Ga2Mg3Bi3 (Fmmm)

Ga2Mg3Bi3 was built from GaBi3 (Pm-3m) by replacing 50% of the Bi by Mg in an ordered pattern.

Method
The geometry is from r2SCAN (VASP, 450 eV cutoff) under symmetry constraints. Values from PBEsol (VASP), the machine-learned potential PET-MAD-S 1.6 and BEEF-vdW (VASP) follow a separate relaxation.

Computing times, on virtual CPUs of a shared Intel Xeon server
Method | k-points | One run
r2SCAN (VASP) | 7×7×7 | 3.1 min on 4 CPUs
PBEsol (VASP) | 7×7×7 | 5.9 min on 1 CPU
BEEF-vdW (VASP) | 7×7×7 | 4.5 min on 4 CPUs
LAK (VASP) | 7×7×7 | 6.2 min on 2 CPUs
HSE06 (VASP) | 6×6×6 | 27 min on 16 CPUs
PET-MAD-S 1.6 | n/a | under 1 s on 1 CPU
One run is the wall time to compute the 8-atom cell from scratch, at fixed geometry with those k-points, plus any analysis of its bands, orbitals and charges, which differs between methods. HSE06 (VASP) takes its exact exchange from every second k-point along each axis.

A machine-learned potential finds that this structure, once disturbed, distorts and gains at least 24 meV per atom. BEEF-vdW is a GGA with nonlocal correlation for dispersion forces, fitted with surface chemistry in mind. The density of states is a broadened average over interpolated bands, and can be 20% or more from the value at the Fermi level itself.

Structure
The crystal is orthorhombic, Fmmm (No. 69), with a = 8.569 Å, b = 9.137 Å, c = 10.133 Å. Its sites are Ga 8e (1/4, 1/4, 0); Mg 8c (0, 1/4, 1/4), 4a (0, 0, 0); Bi 4b (0, 0, 1/2), 8d (1/4, 0, 1/4).

Properties
Property | Method and value
Formation energy (eV/atom) | r2SCAN gives 0.030, PBEsol gives −0.057, PET-MAD-S 1.6 gives 0.023, BEEF-vdW gives −0.012
Volume per atom (Å³) | r2SCAN gives 24.79, PBEsol gives 24.40, PET-MAD-S 1.6 gives 24.66, BEEF-vdW gives 26.23
Bulk modulus (GPa) | PET-MAD-S 1.6 gives 42, BEEF-vdW gives 38
Density of states within 0.4 eV of E_F (states/eV per atom) | r2SCAN gives 0.36, PBEsol gives 0.38, BEEF-vdW gives 0.40

It has no band gap in r2SCAN, and the states at the Fermi level are mainly Bi p and Ga p. It has none in HSE06 either. With 9×9×9 k-points in place of 7×7×7, r2SCAN gives a density of states within 0.4 eV of E_F of 0.39 states/eV per atom.

Stability
At 0 K, PET-MAD-S 1.6 finds it unstable, with imaginary vibration at the zone centre (down to 41i cm⁻¹). In r2SCAN it is unstable against its elements.